Relaxed structures: In3NPAs

Films of In3NPAs with (100) faces were cut to different thicknesses. Each has the bulk's composition, and bare surfaces. Indices refer to the conventional cell of the ordered crystal (Imm2). On the tetragonal axes of the simpler crystal in which P and As aren't told apart, (100) is of the type {100}. The in-plane lattice was held at the bulk's, and all atoms relaxed.

The (100) surface of In3NPAs (Imm2), 4.0 Å film, relaxed in PBEsol (VASP):
12
Lattice="16.7429 0 0 0 4.0137 0 0 0 15.005" pbc="T T F"
As 1.965 2.007 5.268
In 4.466 2.007 5.949
P 8.79 2.007 5.949
N 5.297 0 6.122
In 7.354 0 6.191
In 1.428 0 6.792
In 9.8 2.007 8.213
In 15.725 2.007 8.814
N 13.668 2.007 8.883
P 0.418 0 9.056
In 12.838 0 9.056
As 10.337 0 9.737

The (100) surface of In3NPAs (Imm2), 6.0 Å film, relaxed in PBEsol (VASP):
18
Lattice="16.7429 0 0 0 4.0137 0 0 0 17.01" pbc="T T F"
As 3.17 2.007 6.041
P 8.046 2.007 6.205
N 13.902 2.007 6.683
In 1.742 0 6.753
In 13.062 0 6.763
In 6.736 0 6.873
N 5.333 0 8.505
As 10.99 0 8.505
P 16.649 0 8.505
In 4.245 2.007 8.505
In 9.249 2.007 8.505
In 15.088 2.007 8.505
In 6.736 0 10.137
In 13.062 0 10.247
In 1.742 0 10.257
N 13.902 2.007 10.327
P 8.046 2.007 10.805
As 3.17 2.007 10.969

The (100) surface of In3NPAs (Imm2), 8.0 Å film, relaxed in PBEsol (VASP):
24
Lattice="16.7429 0 0 0 4.0137 0 0 0 19.015" pbc="T T F"
P 7.639 2.007 6.174
As 3.332 2.007 6.415
In 13.346 0 6.46
N 14.105 2.007 6.501
In 1.887 0 7.126
In 6.552 0 7.206
As 11.103 0 7.911
In 9.416 2.007 7.98
In 15.153 2.007 8.364
P 16.677 0 8.675
In 4.259 2.007 8.917
N 5.359 0 8.968
N 13.731 2.007 10.047
In 12.631 0 10.098
P 8.306 2.007 10.34
In 6.782 0 10.651
In 1.044 0 11.035
As 2.732 2.007 11.104
In 14.924 2.007 11.809
In 10.259 2.007 11.889
N 5.734 0 12.514
As 11.703 0 12.6
In 4.975 2.007 12.555
P 16.01 0 12.841
